Relaxed structures: MgGeO3

In MgGeO3, every Ge atom was replaced by Si or Sn. Each began in the structure of MgGeO3, and the atoms and the lattice relaxed within its symmetry.

MgSiO3 (Cmcm), held on the lattice of MgGeO3, relaxed in r2SCAN (VASP):
{"group": "Cmcm", "cell": {"a": 2.81, "b": 9.335, "c": 6.931}, "sites": [["Mg", "4c", 0, 0.2686, 0.75], ["O", "4c", 0, 0.0713, 0.25], ["O", "8f", 0, 0.3766, 0.0516], ["Si", "4a", 0, 0, 0]]}

MgSiO3 (Cmcm), held on the lattice of MgGeO3, relaxed in PBEsol (VASP):
{"group": "Cmcm", "cell": {"a": 2.82, "b": 9.364, "c": 6.94}, "sites": [["Mg", "4c", 0, 0.2688, 0.75], ["O", "4c", 0, 0.0709, 0.25], ["O", "8f", 0, 0.3761, 0.0511], ["Si", "4a", 0, 0, 0]]}
